Relaxed structures: MnCoSb

In MnCoSb, every Sb atom was replaced by Si, In or Pb. Each began in the structure of MnCoSb, and the atoms and the lattice relaxed within its symmetry.

MnCoSb (F-43m), spin-polarized, unstable to distortion according to a learned potential, relaxed in PBEsol (VASP):
{"group": "F-43m", "cell": {"a": 5.861}, "sites": [["Co", "4a", 0, 0, 0], ["Mn", "4b", 0, 0, 0.5], ["Sb", "4d", 0.25, 0.25, 0.75]]}

MnCoSi (F-43m), spin-polarized, relaxed in PBEsol (VASP):
{"group": "F-43m", "cell": {"a": 5.349}, "sites": [["Co", "4a", 0, 0, 0], ["Mn", "4b", 0, 0, 0.5], ["Si", "4d", 0.25, 0.25, 0.75]]}

MnCoPb (F-43m), held on the lattice of MnCoSb, spin-polarized, relaxed in PBEsol (VASP):
{"group": "F-43m", "cell": {"a": 5.861}, "sites": [["Co", "4a", 0, 0, 0], ["Mn", "4b", 0, 0, 0.5], ["Pb", "4d", 0.25, 0.25, 0.75]]}
